Relaxed structures: Ag2ZnGeS3Te

In Ag2ZnGeS3Te, every Ag atom was replaced by Na or Au. Each began in the structure of Ag2ZnGeS3Te, and the atoms and the lattice relaxed within its symmetry.

Ag2ZnGeS3Te (Cm), relaxed in optPBE-vdW (VASP):
{"group": "Cm", "cell": {"a": 8.077, "b": 7.75, "c": 7.402, "beta": 122.64}, "sites": [["Ag", "4b", 0.4961, 0.2929, 0.0012], ["Ge", "2a", 0.0221, 0, 0.5303], ["S", "2a", 0.1554, 0, 0.3273], ["S", "4b", 0.1222, 0.2389, 0.7505], ["Te", "2a", 0.1376, 0.5, 0.271], ["Zn", "2a", 0.0065, 0.5, 0.5369]]}

Ag2ZnGeS3Te (Cm), relaxed in r2SCAN+SOC (our DFT code):
{"group": "Cm", "cell": {"a": 7.949, "b": 7.632, "c": 7.311, "beta": 122.59}, "sites": [["Ag", "4b", 0.4962, 0.2958, 0.0011], ["Ge", "2a", 0.0219, 0, 0.5302], ["S", "2a", 0.1562, 0, 0.3291], ["S", "4b", 0.1215, 0.2388, 0.749], ["Te", "2a", 0.138, 0.5, 0.272], ["Zn", "2a", 0.0065, 0.5, 0.5376]]}

Na2ZnGeS3Te (Cm), relaxed in PBEsol (our DFT code):
{"group": "Cm", "cell": {"a": 7.709, "b": 7.543, "c": 6.866, "beta": 108.9}, "sites": [["Ge", "2a", 0.0498, 0, 0.5295], ["Na", "4b", 0.4327, 0.272, 0.0337], ["S", "2a", 0.2125, 0, 0.3149], ["S", "4b", 0.096, 0.2411, 0.7299], ["Te", "2a", 0.2197, 0.5, 0.2714], ["Zn", "2a", 0.0188, 0.5, 0.5261]]}

Na2ZnGeS3Te (Cm), relaxed in optPBE-vdW (VASP):
{"group": "Cm", "cell": {"a": 7.84, "b": 7.712, "c": 6.965, "beta": 109.73}, "sites": [["Ge", "2a", 0.0489, 0, 0.53], ["Na", "4b", 0.4354, 0.2749, 0.0328], ["S", "2a", 0.2081, 0, 0.3148], ["S", "4b", 0.0972, 0.2383, 0.7321], ["Te", "2a", 0.2161, 0.5, 0.2672], ["Zn", "2a", 0.0197, 0.5, 0.5269]]}

Na2ZnGeS3Te (Cm), relaxed in r2SCAN+SOC (our DFT code):
{"group": "Cm", "cell": {"a": 7.752, "b": 7.61, "c": 6.924, "beta": 109.52}, "sites": [["Ge", "2a", 0.0487, 0, 0.5297], ["Na", "4b", 0.4353, 0.2745, 0.0323], ["S", "2a", 0.2097, 0, 0.3184], ["S", "4b", 0.0963, 0.2387, 0.7288], ["Te", "2a", 0.2175, 0.5, 0.2716], ["Zn", "2a", 0.019, 0.5, 0.5271]]}

Na2ZnGeS3Te (Cm), relaxed in HSE06 (our DFT code):
{"group": "Cm", "cell": {"a": 7.787, "b": 7.638, "c": 6.978, "beta": 110.1}, "sites": [["Ge", "2a", 0.0479, 0, 0.5309], ["Na", "4b", 0.4378, 0.276, 0.0301], ["S", "2a", 0.2056, 0, 0.3206], ["S", "4b", 0.0967, 0.2376, 0.7286], ["Te", "2a", 0.2176, 0.5, 0.2736], ["Zn", "2a", 0.0181, 0.5, 0.5264]]}

Au2ZnGeS3Te (Cm), unstable to distortion according to a learned potential, relaxed in PBEsol (our DFT code) (doubtful: two programs disagree under PBEsol):
{"group": "Cm", "cell": {"a": 8.002, "b": 7.639, "c": 6.969, "beta": 122.63}, "sites": [["Au", "4b", 0.0364, 0.1966, 0.9944], ["Ge", "2a", 0.4659, 0.5, 0.47], ["S", "2a", 0.325, 0.5, 0.6786], ["S", "4b", 0.3793, 0.257, 0.2403], ["Te", "2a", 0.3498, 0, 0.748], ["Zn", "2a", 0.4697, 0, 0.465]]}

Au2ZnGeS3Te (Cm), unstable to distortion according to a learned potential, relaxed in optPBE-vdW (VASP):
{"group": "Cm", "cell": {"a": 8.18, "b": 7.779, "c": 7.404, "beta": 123.42}, "sites": [["Au", "4b", 0.413, 0.3066, 0.9692], ["Ge", "2a", 0.0159, 0.5, 0.4701], ["S", "2a", 0.3571, 0.5, 0.6757], ["S", "4b", 0.3768, 0.245, 0.2592], ["Te", "2a", 0.4109, 0, 0.754], ["Zn", "2a", 0.0256, 0, 0.4744]]}

Au2ZnGeS3Te (Cm), unstable to distortion according to a learned potential, relaxed in r2SCAN+SOC (our DFT code):
{"group": "Cm", "cell": {"a": 8.031, "b": 7.667, "c": 7.282, "beta": 123.19}, "sites": [["Au", "4b", 0.4178, 0.3074, 0.9713], ["Ge", "2a", 0.0139, 0.5, 0.469], ["S", "2a", 0.3538, 0.5, 0.6747], ["S", "4b", 0.3798, 0.2441, 0.2599], ["Te", "2a", 0.4068, 0, 0.7497], ["Zn", "2a", 0.0194, 0, 0.4753]]}

Au2ZnGeS3Te (Cm), unstable to distortion according to a learned potential, relaxed in HSE06 (our DFT code):
{"group": "Cm", "cell": {"a": 8.066, "b": 7.716, "c": 7.286, "beta": 123.18}, "sites": [["Au", "4b", 0.4207, 0.302, 0.9722], ["Ge", "2a", 0.0144, 0.5, 0.469], ["S", "2a", 0.3501, 0.5, 0.6761], ["S", "4b", 0.3809, 0.2412, 0.2617], ["Te", "2a", 0.4052, 0, 0.7433], ["Zn", "2a", 0.0164, 0, 0.4751]]}

Na2ZnGeS3Te (Cm), held on the lattice of Ag2ZnGeS3Te, relaxed in r2SCAN (our DFT code):
{"group": "Cm", "cell": {"a": 7.946, "b": 7.633, "c": 7.31, "beta": 122.54}, "sites": [["Ge", "2a", 0.0258, 0, 0.5304], ["Na", "4b", 0.4922, 0.2923, 0.0007], ["S", "2a", 0.1623, 0, 0.3372], ["S", "4b", 0.1153, 0.2373, 0.7393], ["Te", "2a", 0.1481, 0.5, 0.2841], ["Zn", "2a", 0.007, 0.5, 0.5372]]}

Na2ZnGeS3Te (Cm), held on the lattice of Ag2ZnGeS3Te, relaxed in PBEsol (our DFT code):
{"group": "Cm", "cell": {"a": 7.938, "b": 7.591, "c": 7.189, "beta": 123.11}, "sites": [["Ge", "2a", 0.0263, 0, 0.5294], ["Na", "4b", 0.4892, 0.2951, 0.9995], ["S", "2a", 0.1668, 0, 0.3383], ["S", "4b", 0.1146, 0.2387, 0.742], ["Te", "2a", 0.1463, 0.5, 0.2797], ["Zn", "2a", 0.0111, 0.5, 0.5385]]}

Na2ZnGeS3Te (Cm), held on the lattice of Ag2ZnGeS3Te, relaxed in optPBE-vdW (VASP):
{"group": "Cm", "cell": {"a": 8.081, "b": 7.747, "c": 7.406, "beta": 122.65}, "sites": [["Ge", "2a", 0.0258, 0, 0.5305], ["Na", "4b", 0.4919, 0.2918, 0.0001], ["S", "2a", 0.1608, 0, 0.3353], ["S", "4b", 0.1166, 0.2368, 0.7418], ["Te", "2a", 0.1475, 0.5, 0.2825], ["Zn", "2a", 0.0069, 0.5, 0.5369]]}

Na2ZnGeS3Te (Cm), held on the lattice of Ag2ZnGeS3Te, relaxed in r2SCAN+SOC (our DFT code):
{"group": "Cm", "cell": {"a": 7.95, "b": 7.632, "c": 7.31, "beta": 122.58}, "sites": [["Ge", "2a", 0.0255, 0, 0.5303], ["Na", "4b", 0.4925, 0.2924, 0.0006], ["S", "2a", 0.1621, 0, 0.3372], ["S", "4b", 0.1156, 0.2374, 0.7394], ["Te", "2a", 0.1475, 0.5, 0.2841], ["Zn", "2a", 0.0067, 0.5, 0.5374]]}

Na2ZnGeS3Te (Cm), held on the lattice of Ag2ZnGeS3Te, relaxed in HSE06 (our DFT code):
{"group": "Cm", "cell": {"a": 8.003, "b": 7.691, "c": 7.332, "beta": 122.72}, "sites": [["Ge", "2a", 0.0256, 0, 0.531], ["Na", "4b", 0.4934, 0.29, 0.0006], ["S", "2a", 0.159, 0, 0.336], ["S", "4b", 0.116, 0.236, 0.7387], ["Te", "2a", 0.1501, 0.5, 0.287], ["Zn", "2a", 0.0046, 0.5, 0.5364]]}
